Monoclinic La2AgSi2 from first principles

La2AgSi2 was modelled from La2ZnSi2 (C2/m) by replacing Zn by Cd, then replacing Cd by Ag.

How was it computed?
The geometry is from PBEsol (VASP, 500 eV cutoff) under symmetry constraints. Values from the machine-learned potential PET-OMAD-S follow a separate relaxation.

Computing times, on virtual CPUs of a shared Intel Xeon server
Method | k-points | One run
PBEsol (VASP) | 7×7×3 | 2.5 min on 4 CPUs
PET-OMAD-S | n/a | under 1 s on 1 CPU
One run is the wall time to compute the 10-atom cell from scratch, at fixed geometry with those k-points, plus any analysis of its bands, orbitals and charges, which differs between methods.

The density of states is a broadened average over interpolated bands, and can be 20% or more from the value at the Fermi level itself.

Where are the atoms?
The crystal is monoclinic (C2/m). Its primitive cell in POSCAR format:
La2AgSi2
1.0
5.5145 -2.2131 -0.1096
5.5145 2.2131 -0.1096
-5.3175 0 9.691
Si Ag La
4 2 4
Direct
0.0394 0.0394 0.9182
0.9606 0.9606 0.0818
0.3889 0.3889 0.3888
0.6111 0.6111 0.6112
0.4371 0.4371 0.1819
0.5629 0.5629 0.8181
0.1094 0.1094 0.4137
0.8906 0.8906 0.5863
0.2881 0.2881 0.847
0.7119 0.7119 0.153

What does the calculation predict?
Formation energy (eV/atom): PBEsol gives −0.647, PET-OMAD-S gives −0.681
Volume per atom (Å³): PBEsol gives 23.40, PET-OMAD-S gives 23.05
Bulk modulus (GPa): PET-OMAD-S gives 67
Density of states at E_F (states/eV per atom): PBEsol gives 0.63

It has no band gap in PBEsol.

What is known of its stability?
At 0 K, PET-OMAD-S finds no imaginary vibration in a supercell of 40 atoms.